Relaxed structures: In6GaSb

One point defect at a time was put into In6GaSb: Ga-on-In antisite (site 1 of 2); H interstitial. The perfect cell has 24 atoms. Its lattice was held, and the atoms relaxed.

A neutral H interstitial in In6GaSb (P-6m2), 24-atom cell, relaxed in PBE:
25
Lattice="6.6602 0 5.6068 -3.3301 5.7679 5.6068 -3.3301 -5.7679 5.6068" pbc="T T T"
In -1.608 -0.978 5.373
In 1.702 -0.737 5.486
Ga -3.112 1.904 5.459
In -0.056 2.034 5.57
Ga -0.656 -3.682 5.667
Sb 3.318 -2.243 7.955
In -1.652 0.666 8.171
In -1.512 -4.777 8.298
Sb -3.314 -2.212 8.272
In 5.042 0.771 8.266
In -3.102 3.791 8.284
In 0.195 -1.988 8.413
In -4.804 1.035 8.396
In 1.847 0.969 8.353
Sb 0.03 3.549 8.605
In 2.927 -3.709 11.012
H -2.308 2.157 10.997
Ga -0.14 -3.798 11.128
In -1.565 -1.107 11.099
In -4.872 -0.831 11.084
In -0.265 1.76 11.075
In 1.839 4.637 11.118
In 1.834 -0.689 11.193
In 0.223 -1.991 13.861
In -1.671 0.675 13.935
